Relaxed structures: Ga2AsSb

Films of Ga2AsSb with (11-20) faces were cut to different thicknesses. Each has the bulk's composition, and bare surfaces. Indices refer to the conventional cell of the ordered crystal (R3m). On the cubic axes of the simpler crystal in which As and Sb aren't told apart, (11-20) is of the type {110}. The in-plane lattice was held at the bulk's, and all atoms relaxed.

The (11-20) surface of Ga2AsSb (R3m), 6.3 Å film, relaxed in PBE (GPAW):
12
Lattice="7.3461 -0.0005 0 -2.4472 6.9248 0 0 0 17.2284" pbc="T T F"
Sb 6.09 3.514 6.146
As 1.205 6.912 6.357
Ga 5.865 0.966 6.857
Ga 1.109 4.492 6.961
Ga 2.759 0.742 8.614
As 2.633 3.328 8.614
Ga 5.068 4.102 8.614
Sb -2.258 6.799 8.614
Ga 1.109 4.492 10.267
Ga 5.865 0.966 10.372
As 1.205 6.912 10.871
Sb 6.09 3.514 11.083
